Crystal record: Cu2CoF4 (P4122)

The starting structure is that of Li2FeF4 (P4122), with Fe replaced by Co, and Li replaced by Cu.

VASP relaxed the atoms and the lattice in PBE+U, with PBE PAW potentials (F, Co, Cu), a 520 eV cutoff, Gaussian smearing of 0.05 eV, U = 3.32 eV on Co d and 4×4×3 k-points along the computed cell's own vectors. r2SCAN was run once at that geometry, with no U, from the same starting spins. The spins are collinear and spin–orbit coupling is left out, so no moment has an orbital part. An atom's moment is the part within a sphere round it, so the atoms' moments needn't add up to the cell's. In a test, such moments on V to Ni lay typically 0.2 to 0.4 μB from measured ordered moments. In a test, a search of spin orders like the one below ended with antiparallel spins for three in four known antiferromagnets, and with parallel ones for seven in eight ferromagnets.

Computing times, on virtual CPUs of a shared Intel Xeon server
Method | k-points | Work | Runs | Total CPU time
PBE+U (VASP) | 4×4×3 | 1 cell of 28 atoms, relaxed | 10 | 27 h
r2SCAN (VASP) | 4×4×3 | 1 cell of 28 atoms, fixed geometry | 1 | 6.1 h
A total includes any relaxation, mostly from another method's geometry, and further runs for band edges, spin states, other properties or references, whose cells and meshes can differ.

A machine-learned potential finds that the relaxed structure, once disturbed, distorts and gains about 28 meV per atom or more. The atoms moved far, or the cell changed much in shape, as it relaxed. So its bonds may not be those of the starting structure. The PBE+U formation energy is against the pure elements, each relaxed by the same method but with no U on Co. It includes the fitted corrections of Wang et al. (2021) that the Materials Project uses: −0.462 eV for each F and −1.638 eV for each Co. In a test on known compounds, such values lay typically 0.05 eV per atom from measured enthalpies, and over 0.18 in one case of ten. It doesn't show whether the crystal is stable against other compounds.

The crystal is tetragonal (P4122). Its 28-atom cell in JSON:
{"lattice_angstrom": [[6.7806, 0.0, 0.0], [0.0, 6.7806, 0.0], [0.0, 0.0, 8.5767]], "species": ["F", "F", "F", "F", "F", "F", "F", "F", "F", "F", "F", "F", "F", "F", "F", "F", "Co", "Co", "Co", "Co", "Cu", "Cu", "Cu", "Cu", "Cu", "Cu", "Cu", "Cu"], "fractional": [[0.059, 0.2454, 0.7641], [0.059, 0.7546, 0.7359], [0.2454, 0.059, 0.9859], [0.2454, 0.941, 0.5141], [0.201, 0.4641, 0.0145], [0.201, 0.5359, 0.4855], [0.4641, 0.201, 0.7355], [0.4641, 0.799, 0.7645], [0.5359, 0.201, 0.2645], [0.5359, 0.799, 0.2355], [0.799, 0.5359, 0.5145], [0.799, 0.4641, 0.9855], [0.7546, 0.941, 0.4859], [0.7546, 0.059, 0.0141], [0.941, 0.2454, 0.2359], [0.941, 0.7546, 0.2641], [0.0, 0.2358, 0.0], [0.0, 0.7642, 0.5], [0.2358, 0.0, 0.75], [0.7642, 0.0, 0.25], [0.3862, 0.3862, 0.375], [0.3862, 0.6138, 0.125], [0.2754, 0.5, 0.75], [0.5, 0.2754, 0.0], [0.5, 0.7246, 0.5], [0.7246, 0.5, 0.25], [0.6138, 0.3862, 0.625], [0.6138, 0.6138, 0.875]]}

Spin moments in μB, in the same order of atoms:
PBE+U: 0.00 0.00 0.00 0.00 0.02 0.02 −0.02 −0.02 −0.02 −0.02 0.02 0.02 0.00 0.00 0.00 0.00 2.79 2.79 −2.79 −2.79 0.00 0.00 0.00 0.00 0.00 0.00 0.00 0.00
r2SCAN: 0.00 0.00 0.00 0.00 −0.02 −0.02 0.02 0.02 0.02 0.02 −0.02 −0.02 0.00 0.00 0.00 0.00 −2.75 −2.75 2.75 2.75 0.00 0.00 0.00 0.00 0.00 0.00 0.00 0.00

Net spin moment of the 28-atom cell: PBE+U gives 0.00 μB, r2SCAN gives 0.01 μB
Formation energy: PBE+U gives −1.626 eV/atom
Volume: PBE+U gives 14.08 Å³ per atom

In PBE+U the state given has antiparallel spins that cancel, and a gap at the computed k-points. Its spins started with sizes of 4 μB on Co. The crystal was first relaxed from a start with parallel spins, and two other patterns of signs were then tried at that geometry. The lower lay 4 meV per atom of Co below the first state, so it was relaxed in its turn and is the one given. The first had parallel spins, with a net moment of 12.00 μB for this cell. So small a difference leaves the true order open. The relaxation kept the symmetry of the atoms and their starting spins. Any distortions of under 0.02 Å were then averaged out.